Relaxed structures: Zn2Cr3GaSe8

One point defect at a time was put into Zn2Cr3GaSe8: Zn vacancy; Se vacancy (next to 3 Cr and 1 Zn); Se vacancy (next to 2 Cr, 1 Ga and 1 Zn). The perfect cell has 28 atoms. Its lattice was held, and the atoms relaxed.

Zn2Cr3GaSe8 (R-3m), spin-polarized, not the ground state, relaxed in r2SCAN:
{"group": "R-3m", "cell": {"a": 7.476, "c": 18.325}, "sites": [["Cr", "9d", 0, 0.5, 0.5], ["Ga", "3a", 0, 0, 0], ["Se", "6c", 0, 0, 0.2411], ["Se", "18h", 0.0231, 0.5115, 0.7546], ["Zn", "6c", 0, 0, 0.376]]}

Zn2Cr3GaSe8 (R-3m), spin-polarized, not the ground state, relaxed in PBEsol:
{"group": "R-3m", "cell": {"a": 7.395, "c": 18.162}, "sites": [["Cr", "9d", 0, 0.5, 0.5], ["Ga", "3a", 0, 0, 0], ["Se", "6c", 0, 0, 0.2404], ["Se", "18h", 0.0235, 0.5117, 0.7559], ["Zn", "6c", 0, 0, 0.376]]}

A neutral Zn vacancy in Zn2Cr3GaSe8 (R-3m), 28-atom cell, spin-polarized, not the ground state, relaxed in r2SCAN:
27
Lattice="3.7382 -6.4747 0 7.4763 0 0 -3.7382 -2.1582 12.2167" pbc="T T T"
Zn 3.738 -2.158 0.793
Se 3.738 -4.464 1.613
Se 1.741 -1.005 1.613
Se 5.735 -1.005 1.613
Se 7.476 -4.316 1.686
Cr 1.886 -5.405 3.077
Cr 5.59 -5.405 3.077
Cr 0 -2.138 3.077
Se 3.738 -6.475 4.392
Se 7.476 -6.315 4.514
Se 1.731 -3.317 4.514
Se 5.746 -3.317 4.514
Zn 3.738 -2.158 5.298
Ga 0 -4.316 6.241
Se 1.781 -5.345 7.733
Se 5.696 -5.345 7.733
Se 0 -2.26 7.733
Se 3.738 -2.158 7.784
Cr 0 -6.433 9.112
Cr -1.833 -3.258 9.112
Cr 1.833 -3.258 9.112
Se 0 -4.316 10.532
Se 1.74 -7.628 10.584
Se 5.736 -7.628 10.584
Se 3.738 -4.168 10.584
Zn 3.738 -6.475 11.43
Ga 3.738 -2.158 12.194

A neutral Zn vacancy in Zn2Cr3GaSe8 (R-3m), 28-atom cell, spin-polarized, not the ground state, relaxed in PBEsol:
27
Lattice="3.6973 -6.4039 0 7.3946 0 0 -3.6973 -2.1346 12.1079" pbc="T T T"
Zn 3.697 -2.135 0.789
Se 3.697 -4.421 1.625
Se 1.718 -0.992 1.625
Se 5.677 -0.992 1.625
Se 7.395 -4.269 1.681
Cr 1.866 -5.347 3.059
Cr 5.528 -5.347 3.059
Cr 0 -2.114 3.059
Se 3.697 -6.404 4.348
Se 7.395 -6.234 4.463
Se 1.702 -3.287 4.463
Se 5.693 -3.287 4.463
Zn 3.697 -2.135 5.238
Ga 0 -4.269 6.218
Se 1.795 -5.306 7.692
Se 5.599 -5.306 7.692
Se 0 -2.196 7.692
Se 3.697 -2.135 7.719
Cr 0 -6.35 9.011
Cr -1.802 -3.229 9.011
Cr 1.802 -3.229 9.011
Se 0 -4.269 10.419
Se 1.713 -7.55 10.456
Se 5.682 -7.55 10.456
Se 3.697 -4.112 10.456
Zn 3.697 -6.404 11.319
Ga 3.697 -2.135 12.085

A neutral Se vacancy (next to 3 Cr and 1 Zn) in Zn2Cr3GaSe8 (R-3m), 28-atom cell, spin-polarized, not the ground state, relaxed in r2SCAN:
27
Lattice="3.7382 -6.4747 0 7.4763 0 0 -3.7382 -2.1582 12.2167" pbc="T T T"
Ga 3.738 -6.475 0.011
Zn 3.738 -2.158 0.81
Se 7.476 -4.316 1.519
Se 3.738 -4.477 1.624
Se 1.73 -0.999 1.624
Se 5.746 -0.999 1.624
Cr 5.676 -5.356 2.945
Cr 9.277 -5.356 2.945
Cr 7.476 -2.237 2.945
Se 7.476 -6.349 4.465
Se 1.76 -3.3 4.465
Se 5.716 -3.3 4.465
Zn 3.738 -2.158 5.353
Ga 7.476 -4.316 5.947
Zn 3.738 -6.475 7.72
Se 1.7 -5.298 7.712
Se 5.776 -5.298 7.712
Se 0 -2.353 7.712
Se 3.738 -2.158 7.798
Cr 0 -6.467 9.167
Cr -1.863 -3.241 9.167
Cr 1.863 -3.241 9.167
Se 1.732 -7.633 10.584
Se 5.744 -7.633 10.584
Se 0 -4.316 10.556
Se 3.738 -4.159 10.584
Zn 3.738 -6.475 11.318

A neutral Se vacancy (next to 3 Cr and 1 Zn) in Zn2Cr3GaSe8 (R-3m), 28-atom cell, spin-polarized, not the ground state, relaxed in PBEsol:
27
Lattice="3.6973 -6.4039 0 7.3946 0 0 -3.6973 -2.1346 12.1079" pbc="T T T"
Ga 3.697 -6.404 0.012
Zn 3.697 -2.135 0.802
Se 7.395 -4.269 1.516
Se 3.697 -4.429 1.645
Se 1.711 -0.988 1.645
Se 5.684 -0.988 1.645
Cr 5.637 -5.284 2.901
Cr 9.152 -5.284 2.901
Cr 7.395 -2.24 2.901
Se 7.395 -6.272 4.377
Se 1.735 -3.268 4.377
Se 5.66 -3.268 4.377
Zn 3.697 -2.135 5.294
Ga 7.395 -4.269 5.908
Se 1.671 -5.234 7.673
Se 5.724 -5.234 7.673
Se 0 -2.34 7.673
Se 3.697 -2.135 7.737
Zn 3.697 -6.404 7.76
Cr 0 -6.39 9.087
Cr -1.837 -3.209 9.087
Cr 1.837 -3.209 9.087
Se 1.706 -7.553 10.467
Se 5.688 -7.553 10.467
Se 0 -4.269 10.452
Se 3.697 -4.105 10.467
Zn 3.697 -6.404 11.154

A neutral Se vacancy (next to 2 Cr, 1 Ga and 1 Zn) in Zn2Cr3GaSe8 (R-3m), 28-atom cell, spin-polarized, not the ground state, relaxed in r2SCAN:
27
Lattice="3.7382 -6.4747 0 7.4763 0 0 -3.7382 -2.1582 12.2167" pbc="T T T"
Zn 3.747 -2.163 0.775
Se 3.727 -4.462 1.614
Se 1.743 -1.006 1.603
Se 5.728 -0.996 1.614
Se 7.446 -4.299 1.716
Cr 5.592 -5.395 3.038
Cr 9.315 -5.378 3.046
Cr 7.468 -2.145 3.038
Se 3.734 -6.473 4.399
Se 5.6 -3.233 4.397
Se 7.468 -6.289 4.538
Se 1.703 -3.323 4.538
Zn 3.651 -2.108 5.4
Ga 7.209 -4.162 5.949
Zn 4.371 -6.84 6.646
Se 5.831 -5.307 7.709
Se 0.035 -2.396 7.709
Se 3.747 -2.164 7.817
Cr 7.443 -6.497 9.242
Cr -1.87 -3.237 9.217
Cr 1.872 -3.197 9.242
Se 0.03 -4.334 10.522
Se 1.749 -7.614 10.614
Se 3.73 -4.182 10.614
Se 5.668 -7.589 10.702
Zn 3.702 -6.454 11.496
Ga 7.445 -8.615 12.205

A neutral Se vacancy (next to 2 Cr, 1 Ga and 1 Zn) in Zn2Cr3GaSe8 (R-3m), 28-atom cell, spin-polarized, not the ground state, relaxed in PBEsol:
27
Lattice="3.6973 -6.4039 0 7.3946 0 0 -3.6973 -2.1346 12.1079" pbc="T T T"
Ga 0.006 -0.004 0.012
Zn 3.714 -2.144 0.787
Se 3.693 -4.423 1.628
Se 1.735 -1.001 1.628
Se 5.677 -0.987 1.628
Se 7.384 -4.263 1.704
Cr 5.548 -5.336 3.014
Cr 9.226 -5.327 3.019
Cr 7.394 -2.137 3.014
Se 3.705 -6.408 4.33
Se 5.569 -3.215 4.347
Se 7.397 -6.229 4.452
Se 1.698 -3.292 4.452
Zn 3.628 -2.095 5.328
Ga 7.185 -4.149 5.92
Zn 4.24 -6.717 6.61
Se 5.743 -5.236 7.694
Se 0.012 -2.356 7.694
Se 3.676 -2.122 7.763
Cr 5.524 -3.189 9.113
Cr 7.332 -6.414 9.171
Cr 1.826 -3.143 9.171
Se 0.012 -4.276 10.416
Se 1.716 -7.528 10.475
Se 3.68 -4.126 10.475
Se 5.624 -7.516 10.56
Zn 3.651 -6.377 11.377
